Relaxed structures: ZnCdW2O8

A uniaxial stress strained ZnCdW2O8 along [100]. Positive strain is tensile. Indices refer to the conventional cell of the ordered crystal (P2). The atoms and the rest of the lattice relaxed, so that the only stress is the imposed one.

ZnCdW2O8 (P2), relaxed in r2SCAN (VASP):
{"group": "P2", "cell": {"a": 4.855, "b": 5.854, "c": 5.016, "beta": 90.98}, "sites": [["Cd", "1c", 0.5, 0.32, 0], ["O", "2e", 0.1982, 0.0943, 0.1913], ["O", "2e", 0.2194, 0.892, 0.6926], ["O", "2e", 0.2493, 0.3755, 0.6285], ["O", "2e", 0.2503, 0.6339, 0.1593], ["W", "1a", 0, 0.8186, 0], ["W", "1b", 0, 0.1764, 0.5], ["Zn", "1d", 0.5, 0.6936, 0.5]]}

ZnCdW2O8 (P2), -1.6% uniaxial strain along [100], relaxed in r2SCAN (VASP):
{"group": "P2", "cell": {"a": 4.778, "b": 5.894, "c": 5.038, "beta": 90.9}, "sites": [["Cd", "1c", 0.5, 0.3232, 0], ["O", "2e", 0.2009, 0.0938, 0.1916], ["O", "2e", 0.2219, 0.8923, 0.6928], ["O", "2e", 0.2504, 0.3742, 0.6281], ["O", "2e", 0.2508, 0.635, 0.1596], ["W", "1a", 0, 0.8205, 0], ["W", "1b", 0, 0.1746, 0.5], ["Zn", "1d", 0.5, 0.6913, 0.5]]}

ZnCdW2O8 (P2), -1.6% uniaxial strain along [100], relaxed in PBE (VASP):
{"group": "P2", "cell": {"a": 4.831, "b": 6.005, "c": 5.073, "beta": 91.02}, "sites": [["Cd", "1c", 0.5, 0.3238, 0], ["O", "2e", 0.2002, 0.0931, 0.1917], ["O", "2e", 0.2193, 0.892, 0.693], ["O", "2e", 0.249, 0.3688, 0.6293], ["O", "2e", 0.2502, 0.6381, 0.1589], ["W", "1a", 0, 0.8223, 0], ["W", "1b", 0, 0.1722, 0.5], ["Zn", "1d", 0.5, 0.6976, 0.5]]}

ZnCdW2O8 (P2), -0.8% uniaxial strain along [100], relaxed in r2SCAN (VASP):
{"group": "P2", "cell": {"a": 4.816, "b": 5.873, "c": 5.027, "beta": 90.94}, "sites": [["Cd", "1c", 0.5, 0.3217, 0], ["O", "2e", 0.1996, 0.0941, 0.1914], ["O", "2e", 0.2206, 0.8922, 0.6927], ["O", "2e", 0.2499, 0.3749, 0.6283], ["O", "2e", 0.2506, 0.6344, 0.1594], ["W", "1a", 0, 0.8196, 0], ["W", "1b", 0, 0.1755, 0.5], ["Zn", "1d", 0.5, 0.6921, 0.5]]}

ZnCdW2O8 (P2), -0.8% uniaxial strain along [100], relaxed in PBE (VASP):
{"group": "P2", "cell": {"a": 4.87, "b": 5.988, "c": 5.062, "beta": 91.08}, "sites": [["Cd", "1c", 0.5, 0.3224, 0], ["O", "2e", 0.199, 0.0932, 0.1916], ["O", "2e", 0.2181, 0.8918, 0.6929], ["O", "2e", 0.2483, 0.3691, 0.6298], ["O", "2e", 0.2498, 0.6377, 0.1589], ["W", "1a", 0, 0.8214, 0], ["W", "1b", 0, 0.173, 0.5], ["Zn", "1d", 0.5, 0.6997, 0.5]]}

ZnCdW2O8 (P2), +0.8% uniaxial strain along [100], relaxed in r2SCAN (VASP):
{"group": "P2", "cell": {"a": 4.894, "b": 5.833, "c": 5.006, "beta": 91.02}, "sites": [["Cd", "1c", 0.5, 0.3185, 0], ["O", "2e", 0.1969, 0.0946, 0.1911], ["O", "2e", 0.2182, 0.8918, 0.6924], ["O", "2e", 0.2487, 0.3761, 0.6288], ["O", "2e", 0.25, 0.6334, 0.1591], ["W", "1a", 0, 0.8177, 0], ["W", "1b", 0, 0.1773, 0.5], ["Zn", "1d", 0.5, 0.6946, 0.5]]}

ZnCdW2O8 (P2), +0.8% uniaxial strain along [100], relaxed in PBE (VASP):
{"group": "P2", "cell": {"a": 4.949, "b": 5.956, "c": 5.038, "beta": 91.19}, "sites": [["Cd", "1c", 0.5, 0.3195, 0], ["O", "2e", 0.1966, 0.0933, 0.1915], ["O", "2e", 0.2158, 0.8914, 0.6928], ["O", "2e", 0.2468, 0.3697, 0.6308], ["O", "2e", 0.2491, 0.6369, 0.1591], ["W", "1a", 0, 0.8196, 0], ["W", "1b", 0, 0.1745, 0.5], ["Zn", "1d", 0.5, 0.704, 0.5]]}

ZnCdW2O8 (P2), +1.6% uniaxial strain along [100], relaxed in r2SCAN (VASP):
{"group": "P2", "cell": {"a": 4.933, "b": 5.819, "c": 4.993, "beta": 91.09}, "sites": [["Cd", "1c", 0.5, 0.3168, 0], ["O", "2e", 0.1958, 0.0944, 0.1911], ["O", "2e", 0.2171, 0.8916, 0.6925], ["O", "2e", 0.2479, 0.3763, 0.6296], ["O", "2e", 0.2497, 0.6328, 0.1593], ["W", "1a", 0, 0.8166, 0], ["W", "1b", 0, 0.1782, 0.5], ["Zn", "1d", 0.5, 0.698, 0.5]]}

ZnCdW2O8 (P2), +1.6% uniaxial strain along [100], relaxed in PBE (VASP):
{"group": "P2", "cell": {"a": 4.988, "b": 5.944, "c": 5.026, "beta": 91.27}, "sites": [["Cd", "1c", 0.5, 0.3181, 0], ["O", "2e", 0.1956, 0.0932, 0.1914], ["O", "2e", 0.2146, 0.8911, 0.6928], ["O", "2e", 0.2458, 0.3697, 0.6317], ["O", "2e", 0.2487, 0.6367, 0.1594], ["W", "1a", 0, 0.8188, 0], ["W", "1b", 0, 0.175, 0.5], ["Zn", "1d", 0.5, 0.7066, 0.5]]}

ZnCdW2O8 (P2), +1.6% uniaxial strain along [100], other dimensions held, relaxed in r2SCAN (VASP):
{"group": "P2", "cell": {"a": 4.933, "b": 5.855, "c": 5.016, "beta": 91.0}, "sites": [["Cd", "1c", 0.5, 0.3184, 0], ["O", "2e", 0.1954, 0.0948, 0.191], ["O", "2e", 0.2167, 0.8912, 0.6924], ["O", "2e", 0.2478, 0.3741, 0.6292], ["O", "2e", 0.2494, 0.6347, 0.1585], ["W", "1a", 0, 0.8179, 0], ["W", "1b", 0, 0.1771, 0.5], ["Zn", "1d", 0.5, 0.6971, 0.5]]}

ZnCdW2O8 (P2), +1.6% uniaxial strain along [100], other dimensions held, relaxed in PBE (VASP):
{"group": "P2", "cell": {"a": 4.988, "b": 5.973, "c": 5.05, "beta": 91.17}, "sites": [["Cd", "1c", 0.5, 0.3193, 0], ["O", "2e", 0.1954, 0.093, 0.1916], ["O", "2e", 0.2143, 0.8905, 0.6928], ["O", "2e", 0.2455, 0.3673, 0.6319], ["O", "2e", 0.2484, 0.638, 0.1585], ["W", "1a", 0, 0.8196, 0], ["W", "1b", 0, 0.174, 0.5], ["Zn", "1d", 0.5, 0.7094, 0.5]]}
